Crystal record: Ca4Ti3O10 (I4/mmm)

This crystal was modelled from Ba4Zr3O10 (I4/mmm) by replacing Ba by Ca, then replacing Zr by Ti.

We optimised the atoms and lattice with plane-wave HSE06 in VASP, keeping the symmetry. For comparison we relaxed it with r2SCAN (VASP) and the machine-learned potential SevenNet-0.

Computing times, on virtual CPUs of a shared Intel Xeon server
Method | k-points | One run
HSE06 (VASP) | 3×3×3 | 16 min on 16 CPUs
r2SCAN (VASP) | 5×5×5 | 4.7 min on 4 CPUs
DD-RSH-CAM (VASP) | 3×3×3 | 13 min on 16 CPUs
SevenNet-0 | n/a | 1.1 s on 1 CPU
One run is the wall time to compute the 17-atom cell from scratch, at fixed geometry with those k-points, plus any analysis of its bands, orbitals and charges, which differs between methods. One run of DD-RSH-CAM (VASP) leaves out the run for its permittivity. Semilocal runs correct the energies, forces and stresses of HSE06 (VASP) for a coarse k-mesh, and a single run's time leaves them out.

A machine-learned potential finds that this structure, once disturbed, distorts and gains at least 26 meV per atom. The HSE06 k-mesh is coarse, which can put its gap about 0.1 eV off.

Band gap (eV): HSE06 gives 3.37, r2SCAN gives 2.30
Formation energy (eV/atom): HSE06 gives −3.249, r2SCAN gives −3.413, SevenNet-0 gives −3.119
Volume per atom (Å³): HSE06 gives 11.78, r2SCAN gives 11.89, SevenNet-0 gives 12.15
Harmonic-mean electron mass (m_e): r2SCAN gives 0.639

In HSE06 the gap is indirect; the conduction edge is mainly Ti d. The hybrid DD-RSH-CAM in the program VASP disagrees on the band gap, giving 4.71 eV. mBJ in the program VASP has no result, as it failed a test of convergence.

At 0 K, SevenNet-0 finds it unstable, with imaginary vibration at the zone centre (down to 106i cm⁻¹).

The crystal is tetragonal (I4/mmm). Its primitive cell in fractional coordinates:
a, b, c = 3.841, 3.841, 13.845 Å; α, β, γ = 97.97°, 82.03°, 90°
O 0.5 0 0
O 0 0.5 0
O 0.0708 0.9292 0.8584
O 0.9292 0.0708 0.1416
O 0.2136 0.7864 0.5728
O 0.7864 0.2136 0.4272
O 0.6416 0.8584 0.7168
O 0.3584 0.1416 0.2832
O 0.1416 0.3584 0.7168
O 0.8584 0.6416 0.2832
Ti 0 0 0
Ti 0.1433 0.8567 0.7135
Ti 0.8567 0.1433 0.2865
Ca 0.2967 0.7033 0.4066
Ca 0.7033 0.2967 0.5934
Ca 0.4309 0.5691 0.1382
Ca 0.5691 0.4309 0.8618